Relaxed structures: RbSnAs

In RbSnAs, every As atom was replaced by P or Sb. Each began in the structure of RbSnAs, and the atoms and the lattice relaxed within its symmetry.

RbSnAs (R3m), relaxed in PBEsol (VASP):
{"group": "R3m", "cell": {"a": 4.113, "c": 20.265}, "sites": [["As", "3a", 0, 0, 0.7912], ["Rb", "3a", 0, 0, 0.9999], ["Sn", "3a", 0, 0, 0.1904]]}

RbSnAs (R3m), relaxed in PBEsol+D3(BJ) (GPAW):
{"group": "R3m", "cell": {"a": 4.041, "c": 19.877}, "sites": [["As", "3a", 0, 0, 0.7906], ["Rb", "3a", 0, 0, 0.9994], ["Sn", "3a", 0, 0, 0.1915]]}

RbSnAs (R3m), relaxed in HSE06 (VASP):
{"group": "R3m", "cell": {"a": 4.137, "c": 20.612}, "sites": [["As", "3a", 0, 0, 0.7922], ["Rb", "3a", 0, 0, 0.0001], ["Sn", "3a", 0, 0, 0.1892]]}

RbSnAs (R3m), relaxed in HSE12 (VASP):
{"group": "R3m", "cell": {"a": 4.118, "c": 20.577}, "sites": [["As", "3a", 0, 0, 0.7922], ["Rb", "3a", 0, 0, 0.0002], ["Sn", "3a", 0, 0, 0.1892]]}

RbSnAs (R3m), relaxed in WC (SIESTA):
{"group": "R3m", "cell": {"a": 4.14, "c": 20.155}, "sites": [["As", "3a", 0, 0, 0.7907], ["Rb", "3a", 0, 0, 0.9998], ["Sn", "3a", 0, 0, 0.1909]]}

RbSnP (R3m), relaxed in r2SCAN (VASP):
{"group": "R3m", "cell": {"a": 4.014, "c": 20.435}, "sites": [["P", "3a", 0, 0, 0.7922], ["Rb", "3a", 0, 0, 0.0018], ["Sn", "3a", 0, 0, 0.1875]]}

RbSnP (R3m), relaxed in PBEsol (VASP):
{"group": "R3m", "cell": {"a": 3.978, "c": 20.182}, "sites": [["P", "3a", 0, 0, 0.2086], ["Rb", "3a", 0, 0, 0.9981], ["Sn", "3a", 0, 0, 0.8118]]}

RbSnP (R3m), relaxed in PBEsol+D3(BJ) (GPAW):
{"group": "R3m", "cell": {"a": 3.912, "c": 19.819}, "sites": [["P", "3a", 0, 0, 0.2091], ["Rb", "3a", 0, 0, 0.9987], ["Sn", "3a", 0, 0, 0.8108]]}

RbSnP (R3m), relaxed in HSE06 (VASP):
{"group": "R3m", "cell": {"a": 4.001, "c": 20.488}, "sites": [["P", "3a", 0, 0, 0.7924], ["Rb", "3a", 0, 0, 0.002], ["Sn", "3a", 0, 0, 0.1872]]}

RbSnP (R3m), relaxed in HSE12 (VASP):
{"group": "R3m", "cell": {"a": 3.988, "c": 20.477}, "sites": [["P", "3a", 0, 0, 0.7925], ["Rb", "3a", 0, 0, 0.002], ["Sn", "3a", 0, 0, 0.1871]]}

RbSnP (R3m), relaxed in WC (SIESTA):
{"group": "R3m", "cell": {"a": 4.003, "c": 20.09}, "sites": [["P", "3a", 0, 0, 0.2091], ["Rb", "3a", 0, 0, 0.9982], ["Sn", "3a", 0, 0, 0.8112]]}

RbSnSb (R3m), relaxed in PBEsol (VASP):
{"group": "R3m", "cell": {"a": 4.382, "c": 20.597}, "sites": [["Rb", "3a", 0, 0, 0.9949], ["Sb", "3a", 0, 0, 0.7919], ["Sn", "3a", 0, 0, 0.1946]]}

RbSnSb (R3m), relaxed in PBEsol+D3(BJ) (GPAW):
{"group": "R3m", "cell": {"a": 4.298, "c": 20.147}, "sites": [["Rb", "3a", 0, 0, 0.0054], ["Sb", "3a", 0, 0, 0.2089], ["Sn", "3a", 0, 0, 0.8042]]}

RbSnSb (R3m), relaxed in HSE06 (VASP):
{"group": "R3m", "cell": {"a": 4.411, "c": 20.955}, "sites": [["Rb", "3a", 0, 0, 0.9952], ["Sb", "3a", 0, 0, 0.7928], ["Sn", "3a", 0, 0, 0.1935]]}

RbSnSb (R3m), relaxed in HSE12 (VASP):
{"group": "R3m", "cell": {"a": 4.394, "c": 20.947}, "sites": [["Rb", "3a", 0, 0, 0.9952], ["Sb", "3a", 0, 0, 0.7929], ["Sn", "3a", 0, 0, 0.1934]]}

RbSnSb (R3m), relaxed in WC (SIESTA):
{"group": "R3m", "cell": {"a": 4.399, "c": 20.484}, "sites": [["Rb", "3a", 0, 0, 0.9949], ["Sb", "3a", 0, 0, 0.7915], ["Sn", "3a", 0, 0, 0.1952]]}

RbSnSb (R3m), held on the lattice of RbSnAs, relaxed in r2SCAN (VASP):
{"group": "R3m", "cell": {"a": 4.147, "c": 20.503}, "sites": [["Rb", "3a", 0, 0, 0.9948], ["Sb", "3a", 0, 0, 0.7904], ["Sn", "3a", 0, 0, 0.1963]]}

RbSnSb (R3m), held on the lattice of RbSnAs, relaxed in PBEsol (VASP):
{"group": "R3m", "cell": {"a": 4.113, "c": 20.265}, "sites": [["Rb", "3a", 0, 0, 0.9948], ["Sb", "3a", 0, 0, 0.7897], ["Sn", "3a", 0, 0, 0.197]]}

RbSnSb (R3m), held on the lattice of RbSnAs, relaxed in PBEsol+D3(BJ) (GPAW):
{"group": "R3m", "cell": {"a": 4.041, "c": 19.877}, "sites": [["Rb", "3a", 0, 0, 0.9947], ["Sb", "3a", 0, 0, 0.7888], ["Sn", "3a", 0, 0, 0.198]]}

RbSnSb (R3m), held on the lattice of RbSnAs, relaxed in HSE06 (VASP):
{"group": "R3m", "cell": {"a": 4.131, "c": 20.573}, "sites": [["Rb", "3a", 0, 0, 0.9951], ["Sb", "3a", 0, 0, 0.7906], ["Sn", "3a", 0, 0, 0.1959]]}

RbSnSb (R3m), held on the lattice of RbSnAs, relaxed in HSE12 (VASP):
{"group": "R3m", "cell": {"a": 4.118, "c": 20.577}, "sites": [["Rb", "3a", 0, 0, 0.9951], ["Sb", "3a", 0, 0, 0.7907], ["Sn", "3a", 0, 0, 0.1957]]}

RbSnSb (R3m), held on the lattice of RbSnAs, relaxed in WC (SIESTA):
{"group": "R3m", "cell": {"a": 4.139, "c": 20.155}, "sites": [["Rb", "3a", 0, 0, 0.9948], ["Sb", "3a", 0, 0, 0.7892], ["Sn", "3a", 0, 0, 0.1975]]}
